Relaxed structures: WMoSe3Te

In WMoSe3Te, every Mo atom was replaced by Ta or Re. Each began in the structure of WMoSe3Te, and the atoms and the lattice relaxed within its symmetry.

WMoSe3Te (P3m1), relaxed in rev-vdW-DF2 (CP2K):
{"group": "P3m1", "cell": {"a": 3.383, "c": 13.481}, "sites": [["Mo", "1a", 0, 0, 0.7613], ["Se", "1a", 0, 0, 0.1218], ["Se", "1a", 0, 0, 0.3688], ["Se", "1b", "1/3", "2/3", 0.8836], ["Te", "1b", "1/3", "2/3", 0.6191], ["W", "1b", "1/3", "2/3", 0.2454]]}

WReSe3Te (P3m1), unstable to distortion according to a learned potential, relaxed in PBE+D3(BJ) (GPAW):
{"group": "P3m1", "cell": {"a": 3.278, "c": 13.147}, "sites": [["Re", "1a", 0, 0, 0.7645], ["Se", "1a", 0, 0, 0.117], ["Se", "1a", 0, 0, 0.3737], ["Se", "1b", "1/3", "2/3", 0.8877], ["Te", "1b", "1/3", "2/3", 0.6119], ["W", "1b", "1/3", "2/3", 0.2453]]}

WReSe3Te (P3m1), unstable to distortion according to a learned potential, relaxed in r2SCAN+rVV10 (VASP):
{"group": "P3m1", "cell": {"a": 3.327, "c": 13.504}, "sites": [["Re", "1a", 0, 0, 0.7648], ["Se", "1a", 0, 0, 0.1216], ["Se", "1a", 0, 0, 0.3677], ["Se", "1b", "1/3", "2/3", 0.882], ["Te", "1b", "1/3", "2/3", 0.6193], ["W", "1b", "1/3", "2/3", 0.2446]]}

WReSe3Te (P3m1), unstable to distortion according to a learned potential, relaxed in rev-vdW-DF2 (CP2K):
{"group": "P3m1", "cell": {"a": 3.335, "c": 13.632}, "sites": [["Re", "1a", 0, 0, 0.7654], ["Se", "1a", 0, 0, 0.1214], ["Se", "1a", 0, 0, 0.3683], ["Se", "1b", "1/3", "2/3", 0.8835], ["Te", "1b", "1/3", "2/3", 0.6166], ["W", "1b", "1/3", "2/3", 0.2448]]}
